Relaxed structures: SrAg4Ge2

One point defect at a time was put into SrAg4Ge2: Ge vacancy; Ag interstitial; O interstitial. The perfect cell has 28 atoms. Its lattice was held, and the atoms relaxed.

SrAg4Ge2 (P2/m), relaxed in r2SCAN:
{"group": "P2/m", "cell": {"a": 4.443, "b": 4.451, "c": 7.544, "beta": 107.13}, "sites": [["Ag", "2m", 0.3141, 0, 0.6289], ["Ag", "2n", 0.1847, 0.5, 0.3693], ["Ge", "2n", 0.4135, 0.5, 0.8273], ["Sr", "1a", 0, 0, 0]]}

SrAg4Ge2 (P2/m), relaxed in PBEsol:
{"group": "P2/m", "cell": {"a": 4.392, "b": 4.405, "c": 7.452, "beta": 107.14}, "sites": [["Ag", "2m", 0.3146, 0, 0.6288], ["Ag", "2n", 0.1849, 0.5, 0.3698], ["Ge", "2n", 0.4126, 0.5, 0.8248], ["Sr", "1a", 0, 0, 0]]}

A neutral Ge vacancy in SrAg4Ge2 (P2/m), 28-atom cell, relaxed in r2SCAN:
27
Lattice="2.2216 7.2097 4.4508 -2.2216 -7.2097 4.4508 8.8862 0 0" pbc="T T T"
Sr 0.021 0.004 0.014
Sr 4.42 -0.005 0.025
Ag 0.088 -2.653 2.225
Ag 4.358 -2.659 2.225
Ge 6.675 -1.281 2.225
Ge 6.663 1.248 2.225
Ge 2.208 1.318 2.225
Ag 4.455 2.66 2.225
Ag 8.866 2.676 2.225
Ag -0.011 -4.534 4.432
Ag 4.46 -4.538 4.448
Ag 2.232 -2.669 4.364
Sr 0.021 0.004 4.436
Sr 4.42 -0.005 4.426
Ag 8.88 4.551 4.448
Ag 6.658 -2.659 4.453
Ag 2.21 2.676 4.47
Ag 6.682 2.672 4.453
Ag 4.454 4.541 4.538
Ag -0.002 -2.725 6.676
Ag 4.443 -2.651 6.676
Ge 2.203 -1.278 6.676
Ge 6.683 -1.223 6.676
Ge 2.258 1.218 6.676
Ge 6.628 1.231 6.676
Ag 8.888 2.634 6.676
Ag 4.438 2.707 6.676

A neutral Ge vacancy in SrAg4Ge2 (P2/m), 28-atom cell, relaxed in PBEsol:
27
Lattice="2.196 7.1209 4.4049 -2.196 -7.1209 4.4049 8.784 0 0" pbc="T T T"
Sr 0.019 0.001 0.014
Sr 4.37 -0.009 0.023
Ag 0.089 -2.617 2.202
Ag 4.302 -2.617 2.202
Ge 6.595 -1.287 2.202
Ge 6.587 1.25 2.202
Ge 2.186 1.264 2.202
Ag 4.394 2.634 2.202
Ag 8.776 2.64 2.202
Ag 2.2 -2.63 4.319
Ag -0.008 -4.478 4.396
Ag 4.404 -4.476 4.403
Ag 6.588 -2.633 4.41
Sr 0.019 0.001 4.391
Sr 4.37 -0.009 4.382
Ag 2.188 2.643 4.413
Ag 6.6 2.645 4.407
Ag 8.784 4.488 4.4
Ag 4.396 4.491 4.491
Ag -0.003 -2.679 6.607
Ag 4.393 -2.628 6.607
Ge 2.184 -1.283 6.607
Ge 6.601 -1.226 6.607
Ge 2.226 1.228 6.607
Ge 6.56 1.244 6.607
Ag 8.787 2.623 6.607
Ag 4.388 2.664 6.607

A neutral Ag interstitial in SrAg4Ge2 (P2/m), 28-atom cell, relaxed in r2SCAN:
29
Lattice="2.2216 7.2097 4.4508 -2.2216 -7.2097 4.4508 8.8862 0 0" pbc="T T T"
Ag 4.575 -2.501 1.89
Ag -0.035 -2.583 2.02
Ge 6.713 -1.064 2.239
Ge 2.325 1.26 2.248
Ge 6.662 1.378 2.217
Ag 4.479 2.855 2.153
Ge 2.297 -1.244 2.319
Ag 8.958 2.741 2.292
Sr 2.268 -6.993 4.451
Ag 5.089 -4.76 4.451
Ag -0.405 -4.732 4.451
Ag 1.15 -2.581 4.451
Ag 3.739 -2.494 4.451
Ag 6.76 -2.463 4.451
Sr 8.886 0.211 4.451
Sr 4.569 0.338 4.451
Ag 2.213 2.697 4.451
Ag 6.816 2.706 4.451
Ag 4.508 4.59 4.451
Ag 8.965 4.682 4.451
Sr 2.343 7.115 4.451
Ge 2.297 -1.244 6.582
Ag 8.958 2.741 6.61
Ge 6.713 -1.064 6.663
Ge 2.325 1.26 6.653
Ge 6.662 1.378 6.684
Ag 4.479 2.855 6.749
Ag -0.035 -2.583 6.881
Ag 4.575 -2.501 7.011

A neutral Ag interstitial in SrAg4Ge2 (P2/m), 28-atom cell, relaxed in PBEsol:
29
Lattice="2.196 7.1209 4.4049 -2.196 -7.1209 4.4049 8.784 0 0" pbc="T T T"
Ag 4.518 -2.485 1.867
Ag -0.034 -2.556 2.001
Ag 4.433 2.833 2.088
Ge 6.631 -1.076 2.217
Ge 2.305 1.271 2.226
Ge 6.578 1.372 2.198
Ge 2.27 -1.244 2.296
Ag 8.851 2.704 2.262
Sr 2.237 -6.917 4.405
Ag -0.387 -4.67 4.405
Ag 5.011 -4.705 4.405
Ag 1.145 -2.53 4.405
Ag 3.715 -2.431 4.405
Ag 6.684 -2.44 4.405
Sr 8.782 0.214 4.405
Sr 4.516 0.363 4.405
Ag 2.186 2.663 4.405
Ag 6.741 2.662 4.405
Ag 4.449 4.506 4.405
Ag 8.863 4.62 4.405
Sr 2.321 7.027 4.405
Ge 2.27 -1.244 6.514
Ag 8.851 2.704 6.548
Ge 6.631 -1.076 6.593
Ge 2.305 1.271 6.584
Ge 6.578 1.372 6.612
Ag 4.433 2.833 6.722
Ag -0.034 -2.556 6.809
Ag 4.518 -2.485 6.943

A neutral O interstitial in SrAg4Ge2 (P2/m), 28-atom cell, relaxed in r2SCAN:
{"group": "C2", "cell": {"a": 15.088, "b": 8.902, "c": 8.886, "beta": 107.13}, "sites": [["Ag", "4c", 0.1803, 0.2625, 0.335], ["Ag", "4c", 0.1823, 0.0078, 0.0825], ["Ag", "4c", 0.1832, 0.7503, 0.8418], ["Ag", "4c", 0.1842, 0.5064, 0.0906], ["Ag", "4c", 0.1847, 0.7453, 0.3441], ["Ag", "4c", 0.1867, 0.9918, 0.6043], ["Ag", "4c", 0.1876, 0.2607, 0.8459], ["Ag", "4c", 0.1996, 0.5073, 0.6009], ["Ge", "4c", 0.0856, 0.2558, 0.0399], ["Ge", "4c", 0.0867, 0.7579, 0.045], ["Ge", "4c", 0.0869, 0.751, 0.5429], ["Ge", "4c", 0.1001, 0.2482, 0.5511], ["O", "2b", 0, 0.3924, 0.5], ["Sr", "4c", 0.0005, 0.5053, 0.7487], ["Sr", "4c", 0.0017, 0.0036, 0.2517]]}

A neutral O interstitial in SrAg4Ge2 (P2/m), 28-atom cell, relaxed in PBEsol:
{"group": "C2", "cell": {"a": 14.904, "b": 8.81, "c": 8.784, "beta": 107.14}, "sites": [["Ag", "4c", 0.1807, 0.2611, 0.8365], ["Ag", "4c", 0.1822, 0.0073, 0.5826], ["Ag", "4c", 0.1839, 0.75, 0.3418], ["Ag", "4c", 0.1846, 0.5055, 0.5905], ["Ag", "4c", 0.185, 0.7449, 0.8447], ["Ag", "4c", 0.1868, 0.9932, 0.103], ["Ag", "4c", 0.1878, 0.26, 0.3451], ["Ag", "4c", 0.1992, 0.5064, 0.1015], ["Ge", "4c", 0.0869, 0.2552, 0.5406], ["Ge", "4c", 0.0881, 0.7507, 0.0439], ["Ge", "4c", 0.0882, 0.7575, 0.5457], ["Ge", "4c", 0.0982, 0.2482, 0.0505], ["O", "2a", 0, 0.4031, 0], ["Sr", "4c", 0.0004, 0.5053, 0.2516], ["Sr", "4c", 0.0016, 0.0034, 0.7516]]}
